Crystal record: LiYNiSi (F-43m)

This crystal was built from LiScPdSi (F-43m) by replacing Sc by Y, then replacing Pd by Ni.

r2SCAN: meta-GGA DFT (our DFT code), gave the structure
HSE06: hybrid DFT (our DFT code), relaxed for itself
PBEsol: plane-wave DFT (our DFT code), relaxed for itself
RPA@r2SCAN: random-phase approximation (VASP), at the r2SCAN geometry

Computing times, on virtual CPUs of a shared AMD EPYC server
Method | k-points | One run
r2SCAN (our DFT code) | 7×7×7 | 13 s on 1 CPU
r2SCAN (GPAW) | 7×7×7 | not given
PBEsol (our DFT code) | 7×7×7 | 12 s on 1 CPU
TASK (GPAW) | 7×7×7 | not given
rSCAN (Quantum ESPRESSO) | 7×7×7 | not given
HSE06 (our DFT code) | 7×7×7 | 24 s on 2 CPUs
r2SCAN50 (our DFT code) | 4×4×4 | 34 s on 1 CPU
RPA@r2SCAN (VASP) | n/a | not given
PBEsol+DMFT (w2dynamics) | 16×16×16 | not given
One run is the wall time to compute the 4-atom cell from scratch, at fixed geometry with those k-points, plus any analysis of its bands, orbitals and charges, which differs between methods. Semilocal runs correct the energies, forces and stresses of r2SCAN50 (our DFT code) for a coarse k-mesh, and a single run's time leaves them out. The RPA's time for a cell covers about twenty starts of its program, on the primitive cell and several k-meshes, which count as one run. DMFT's k-points and times are for primitive cells, which can have fewer atoms, and one run covers its bands and all the iterations of its loop.

The properties listed below are for a state with no moment on Ni. The RPA's numerical error is about 5 meV per atom in a crystal with a clear gap and 15 in one without, or at times three times that, so it doesn't resolve smaller differences. Its formation energies count from magnetic elements whose own energies can be 0.1 to 0.2 eV per atom off.

Property | r2SCAN | HSE06 | PBEsol | RPA@r2SCAN
Band gap (eV) | 0.74 | 0.85 | 0.69 | n/a
Formation energy (eV/atom) | −0.549 | −0.598 | −0.580 | −0.500
Volume per atom (Å³) | 14.95 | 14.91 | 14.62 | n/a
Bulk modulus (GPa) | n/a | n/a | 105 | n/a
Harmonic-mean electron mass (m_e) | 0.663 | n/a | 0.731 | n/a
Harmonic-mean hole mass (m_e) | 0.35 | n/a | 0.39 | n/a

In r2SCAN the gap is indirect. r2SCAN50 typically makes a semiconductor's gap 2.2 eV too wide. The hybrid r2SCAN50 in our DFT code disagrees on the band gap, giving 2.36 eV. Dynamical mean-field theory (PBEsol+DMFT in w2dynamics; U = 8.5 eV and J = 0.93 eV on Ni d) describes the paramagnet at 600 K. Such results depend on U and J, and a gap is typically 0.6 eV off. The paramagnet is an insulator, whose states are 43% Ni d just below the gap and 30% just above. It has a gap of about 0.6 eV and no large unscreened d moment.

At 0 K, r2SCAN finds no imaginary vibration at the zone centre.

The crystal is cubic, F-43m (No. 216), with a = 6.208 Å. Its sites are Li 4a (0, 0, 0); Si 4d (1/4, 1/4, 3/4); Y 4c (1/4, 1/4, 1/4); Ni 4b (0, 0, 1/2).